Relaxed structures: Ag4Cu

The outermost plane of Ag on both faces of a (001) film of Ag4Cu was replaced by Zn, Pd or Au. The film has 10 atoms in its cell. They relaxed, at the in-plane lattice that an earlier step gave it.

A (001) film of Ag4Cu, about 11 Å thick ({103} on the underlying tetragonal axes), relaxed in PBEsol (our DFT code):
10
Lattice="4.962 -0.0001 0 -0.8331 2.7521 0 0 0 23.2283" pbc="T T F"
Ag 0.034 1.512 6.593
Ag 2.514 2.263 7.674
Ag 0.891 0.27 8.934
Ag 3.372 1.021 10.164
Cu 0.981 1.799 11.088
Cu 3.899 2.682 12.141
Ag 2.341 0.709 13.064
Ag -0.14 1.46 14.294
Ag 2.366 2.218 15.554
Ag 0.717 0.217 16.636

A (001) film of Ag4Cu, about 11 Å thick ({103} on the underlying tetragonal axes), relaxed in BEEF-vdW (VASP):
10
Lattice="4.962 -0.0001 0 -0.8331 2.7521 0 0 0 23.2283" pbc="T T F"
Ag 0.252 1.578 6.084
Ag 2.702 2.32 7.332
Ag 1.028 0.311 8.659
Ag 3.47 1.05 10.036
Cu 1.005 1.806 11.008
Cu 3.875 2.675 12.22
Ag 2.243 0.679 13.193
Ag -0.277 1.418 14.569
Ag 2.178 2.161 15.896
Ag 0.499 0.151 17.144

A (001) film of Ag4Cu, about 11 Å thick ({103} on the underlying tetragonal axes), relaxed in r2SCAN (our DFT code):
10
Lattice="4.962 -0.0001 0 -0.8331 2.7521 0 0 0 23.2283" pbc="T T F"
Ag 0.101 1.533 6.44
Ag 2.573 2.281 7.564
Ag 0.933 0.283 8.847
Ag 3.396 1.028 10.14
Cu 0.972 1.796 11.057
Cu 3.908 2.685 12.171
Ag 2.317 0.701 13.088
Ag -0.182 1.447 14.381
Ag 2.307 2.2 15.664
Ag 0.65 0.197 16.788

A (001) film of Ag4Cu, about 11 Å thick ({103} on the underlying tetragonal axes), relaxed in LDA (SIESTA):
10
Lattice="4.962 -0.0001 0 -0.8331 2.7521 0 0 0 23.2283" pbc="T T F"
Ag -0.076 1.479 6.757
Ag 2.402 2.229 7.77
Ag 0.814 0.246 9.059
Ag 3.309 1.002 10.184
Cu 0.983 1.8 11.151
Cu 3.897 2.682 12.077
Ag 2.404 0.728 13.044
Ag -0.063 1.483 14.17
Ag 2.478 2.252 15.458
Ag 0.827 0.25 16.471

A (001) film of Ag4Cu, about 11 Å thick ({103} on the underlying tetragonal axes), with Zn for the outermost Ag, relaxed in PBEsol (our DFT code):
10
Lattice="4.962 -0.0001 0 -0.8331 2.7521 0 0 0 23.0433" pbc="T T F"
Zn -0.133 1.462 6.78
Ag 2.393 2.227 7.482
Ag 0.878 0.266 8.91
Ag 3.348 1.014 10.028
Cu 1.008 1.807 11.049
Cu 3.872 2.674 11.995
Ag 2.365 0.716 13.015
Ag -0.127 1.464 14.134
Ag 2.487 2.255 15.562
Zn 0.884 0.268 16.263

A (001) film of Ag4Cu, about 11 Å thick ({103} on the underlying tetragonal axes), with Zn for the outermost Ag, relaxed in BEEF-vdW (VASP):
10
Lattice="4.962 -0.0001 0 -0.8331 2.7521 0 0 0 23.0433" pbc="T T F"
Zn 0.174 1.555 6.176
Ag 2.655 2.306 7.11
Ag 1.051 0.318 8.605
Ag 3.491 1.057 9.899
Cu 1.038 1.816 10.96
Cu 3.842 2.665 12.083
Ag 2.222 0.673 13.144
Ag -0.3 1.411 14.438
Ag 2.225 2.176 15.934
Zn 0.577 0.175 16.867

A (001) film of Ag4Cu, about 11 Å thick ({103} on the underlying tetragonal axes), with Zn for the outermost Ag, relaxed in r2SCAN (our DFT code):
10
Lattice="4.962 -0.0001 0 -0.8331 2.7521 0 0 0 23.0433" pbc="T T F"
Zn -0.058 1.485 6.659
Ag 2.457 2.246 7.367
Ag 0.928 0.281 8.832
Ag 3.384 1.024 10.013
Cu 1.002 1.805 11.016
Cu 3.878 2.676 12.027
Ag 2.329 0.705 13.031
Ag -0.177 1.449 14.212
Ag 2.423 2.236 15.676
Zn 0.809 0.245 16.384

A (001) film of Ag4Cu, about 11 Å thick ({103} on the underlying tetragonal axes), with Zn for the outermost Ag, relaxed in LDA (SIESTA):
10
Lattice="4.962 -0.0001 0 -0.8331 2.7521 0 0 0 23.0433" pbc="T T F"
Zn -0.369 1.39 7.047
Ag 2.155 2.154 7.556
Ag 0.774 0.234 9.095
Ag 3.24 0.981 10.005
Cu 1.032 1.815 11.172
Cu 3.848 2.667 11.871
Ag 2.473 0.749 13.038
Ag -0.023 1.495 13.948
Ag 2.725 2.327 15.488
Zn 1.12 0.339 15.996

A (001) film of Ag4Cu, about 11 Å thick ({103} on the underlying tetragonal axes), with Pd for the outermost Ag, relaxed in PBEsol (our DFT code):
10
Lattice="4.962 -0.0001 0 -0.8331 2.7521 0 0 0 23.0433" pbc="T T F"
Pd -0.05 1.487 6.67
Ag 2.437 2.24 7.54
Ag 0.868 0.263 8.904
Ag 3.352 1.015 10.028
Cu 1.001 1.805 11.042
Cu 3.879 2.676 12.001
Ag 2.361 0.715 13.016
Ag -0.117 1.467 14.139
Ag 2.443 2.242 15.504
Pd 0.801 0.243 16.373

A (001) film of Ag4Cu, about 11 Å thick ({103} on the underlying tetragonal axes), with Pd for the outermost Ag, relaxed in BEEF-vdW (VASP):
10
Lattice="4.962 -0.0001 0 -0.8331 2.7521 0 0 0 23.0433" pbc="T T F"
Pd 0.226 1.57 6.181
Ag 2.686 2.315 7.213
Ag 1.026 0.31 8.592
Ag 3.47 1.05 9.933
Cu 1.007 1.807 10.931
Cu 3.873 2.674 12.112
Ag 2.243 0.679 13.11
Ag -0.275 1.419 14.451
Ag 2.194 2.166 15.83
Pd 0.525 0.159 16.863

A (001) film of Ag4Cu, about 11 Å thick ({103} on the underlying tetragonal axes), with Pd for the outermost Ag, relaxed in r2SCAN (our DFT code):
10
Lattice="4.962 -0.0001 0 -0.8331 2.7521 0 0 0 23.0433" pbc="T T F"
Pd 0.046 1.516 6.525
Ag 2.524 2.266 7.437
Ag 0.917 0.277 8.809
Ag 3.386 1.025 10.019
Cu 0.987 1.801 11.001
Cu 3.893 2.68 12.042
Ag 2.327 0.704 13.025
Ag -0.166 1.452 14.234
Ag 2.356 2.215 15.606
Pd 0.705 0.213 16.518

A (001) film of Ag4Cu, about 11 Å thick ({103} on the underlying tetragonal axes), with Pd for the outermost Ag, relaxed in LDA (SIESTA):
10
Lattice="4.962 -0.0001 0 -0.8331 2.7521 0 0 0 23.0433" pbc="T T F"
Pd -0.209 1.439 6.872
Ag 2.276 2.191 7.628
Ag 0.774 0.234 9.052
Ag 3.265 0.988 10.03
Cu 1.012 1.808 11.132
Cu 3.868 2.673 11.911
Ag 2.448 0.741 13.013
Ag -0.023 1.495 13.991
Ag 2.604 2.29 15.416
Pd 0.96 0.291 16.171

A (001) film of Ag4Cu, about 11 Å thick ({103} on the underlying tetragonal axes), with Au for the outermost Ag, relaxed in PBEsol (our DFT code):
10
Lattice="4.962 -0.0001 0 -0.8331 2.7521 0 0 0 23.0433" pbc="T T F"
Au 0.016 1.507 6.51
Ag 2.499 2.259 7.555
Ag 0.891 0.27 8.857
Ag 3.363 1.018 10.064
Cu 0.981 1.799 11
Cu 3.899 2.682 12.044
Ag 2.35 0.711 12.979
Ag -0.14 1.46 14.187
Ag 2.38 2.223 15.488
Au 0.735 0.222 16.534

A (001) film of Ag4Cu, about 11 Å thick ({103} on the underlying tetragonal axes), with Au for the outermost Ag, relaxed in BEEF-vdW (VASP):
10
Lattice="4.962 -0.0001 0 -0.8331 2.7521 0 0 0 23.0433" pbc="T T F"
Au 0.236 1.573 6.019
Ag 2.694 2.317 7.249
Ag 1.023 0.31 8.59
Ag 3.462 1.048 9.948
Cu 1.001 1.805 10.914
Cu 3.879 2.676 12.129
Ag 2.251 0.681 13.095
Ag -0.272 1.42 14.453
Ag 2.186 2.164 15.795
Au 0.515 0.156 17.025

A (001) film of Ag4Cu, about 11 Å thick ({103} on the underlying tetragonal axes), with Au for the outermost Ag, relaxed in r2SCAN (our DFT code):
10
Lattice="4.962 -0.0001 0 -0.8331 2.7521 0 0 0 23.0433" pbc="T T F"
Au 0.079 1.526 6.358
Ag 2.558 2.276 7.458
Ag 0.93 0.281 8.771
Ag 3.386 1.025 10.047
Cu 0.969 1.795 10.963
Cu 3.911 2.686 12.08
Ag 2.327 0.704 12.996
Ag -0.179 1.448 14.272
Ag 2.322 2.205 15.586
Au 0.672 0.203 16.686

A (001) film of Ag4Cu, about 11 Å thick ({103} on the underlying tetragonal axes), with Au for the outermost Ag, relaxed in LDA (SIESTA):
10
Lattice="4.962 -0.0001 0 -0.8331 2.7521 0 0 0 23.0433" pbc="T T F"
Au -0.078 1.479 6.662
Ag 2.398 2.228 7.659
Ag 0.816 0.247 8.983
Ag 3.302 1 10.082
Cu 0.987 1.801 11.068
Cu 3.893 2.681 11.975
Ag 2.411 0.73 12.961
Ag -0.065 1.482 14.06
Ag 2.482 2.253 15.384
Au 0.829 0.251 16.382
